Relaxed structures: Cu2PF

Hydrostatic pressure was applied to Cu2PF. The atoms and the lattice relaxed at each pressure.

Cu2PF (R-3m), at 2 GPa, relaxed in PBEsol (VASP):
{"group": "R-3m", "cell": {"a": 2.985, "c": 18.556}, "sites": [["Cu", "6c", 0, 0, 0.2504], ["F", "3b", 0, 0, 0.5], ["P", "3a", 0, 0, 0]]}

Cu2PF (R-3m), at 4 GPa, relaxed in PBEsol (VASP):
{"group": "R-3m", "cell": {"a": 2.952, "c": 18.617}, "sites": [["Cu", "6c", 0, 0, 0.2501], ["F", "3b", 0, 0, 0.5], ["P", "3a", 0, 0, 0]]}

Cu2PF (R-3m), at 6 GPa, relaxed in PBEsol (VASP):
{"group": "R-3m", "cell": {"a": 2.922, "c": 18.676}, "sites": [["Cu", "6c", 0, 0, 0.2497], ["F", "3b", 0, 0, 0.5], ["P", "3a", 0, 0, 0]]}
